Crystal record: CsRbBi3 (Fmmm)

CsRbBi3 was derived from CsKSb3 (Fmmm) by replacing Sb by Bi, then replacing K by Rb.

How was it computed?
Structure relaxed by r2SCAN in the program VASP. Also run on that structure: MVS (VASP). Relaxed separately: PBEsol (GPAW) and the machine-learned potential PET-OMAD-S.

Computing times, on virtual CPUs of a shared Intel Xeon server
Method | k-points | One run
r2SCAN (VASP) | 5×5×5 | not given
r2SCAN (GPAW) | 5×5×5 | 28 min on 8 CPUs
PBEsol (GPAW) | 5×5×5 | 3.9 min on 8 CPUs
r2SCAN+rVV10 (VASP) | 5×5×5 | not given
MVS (VASP) | 5×5×5 | not given
HSE06 (VASP) | 6×6×6 | not given
PET-OMAD-S | n/a | under 1 s on 1 CPU
One run is the wall time to compute the 10-atom cell from scratch, at fixed geometry with those k-points, plus any analysis of its bands, orbitals and charges, which differs between methods. HSE06 (VASP) takes its exact exchange from every second k-point along each axis.

MVS is the meta-GGA “made very simple”, a forerunner of SCAN. The density of states is a broadened average over interpolated bands, and can be 20% or more from the value at the Fermi level itself.

Where are the atoms?
The crystal is orthorhombic, Fmmm (No. 69), with a = 9.245 Å, b = 11.771 Å, c = 17.559 Å. Its sites are Rb 8h (0, 0.2260, 0); Bi 8i (0, 0, 0.1639), 16n (0.285, 0, 0.0842); Cs 8f (1/4, 1/4, 1/4).

What is known of its stability?
At 0 K, PET-OMAD-S finds almost no stiffness against one strain.

What does the calculation predict?
Property | Method and value
Formation energy (eV/atom) | r2SCAN gives −0.407, PBEsol gives −0.292, PET-OMAD-S gives −0.295
Volume per atom (Å³) | r2SCAN gives 47.77, PBEsol gives 43.33, PET-OMAD-S gives 45.45
Density of states at E_F (states/eV per atom) | r2SCAN gives 0.16, PBEsol gives 0.27, MVS gives 0.09

It has no band gap in r2SCAN, and the states at the Fermi level are mainly Bi p. It has none in HSE06 either.